Hexagonal VMoAs2 from first principles

VMoAs2 was built from NbMoN2 (P-6m2; itself made from NbN by substitution) by replacing Nb by Ta, then replacing Ta by V, then replacing N by As.

How was it computed?
VASP relaxed the cell in PBE, with PBE PAW potentials (V_sv, As, Mo_sv), a 520 eV cutoff, Gaussian smearing of 0.1 eV. A copy was also relaxed with the machine-learned potential MACE-MPA-0.

Computing times, on virtual CPUs of a shared server
Method | k-points | One run
PBE (VASP) | 13×13×3 | 3 min on 1 CPU
TPSS (VASP) | 13×13×3 | 26 min on 2 CPUs
MACE-MPA-0 | n/a | under 1 s on 1 CPU
One run is the wall time to compute the 8-atom cell from scratch, at fixed geometry with those k-points, plus any analysis of its bands, orbitals and charges, which differs between methods.

A machine-learned potential finds that this structure, once disturbed, distorts and gains at least 162 meV per atom. The density of states is a broadened average over interpolated bands, and can be 20% or more from the value at the Fermi level itself.

What does the calculation predict?
Method | Formation energy (eV/atom) | Volume per atom (Å³) | Bulk modulus (GPa) | Density of states at E_F (states/eV per atom)
PBE | −0.111 | 15.93 | n/a | 1.02
MACE-MPA-0 | −0.155 | 15.92 | 141 | n/a

It has no band gap in PBE, and the states at the Fermi level are mainly V d and Mo d.

What is known of its stability?
At 0 K, MACE-MPA-0 finds it unstable, with imaginary vibration in a supercell of 32 atoms (down to 43i cm⁻¹).

Where are the atoms?
The crystal is hexagonal (P-6m2). Its primitive cell in POSCAR format:
VMoAs2
1.0
3.2575 0 0
-1.6287 2.821 0
0 0 13.8698
As V Mo
4 2 2
Direct
0 0 0.7432
0 0 0.2568
0.6667 0.3333 0
0.3333 0.6667 0.5
0.6667 0.3333 0.6175
0.6667 0.3333 0.3825
0.3333 0.6667 0.8739
0.3333 0.6667 0.1261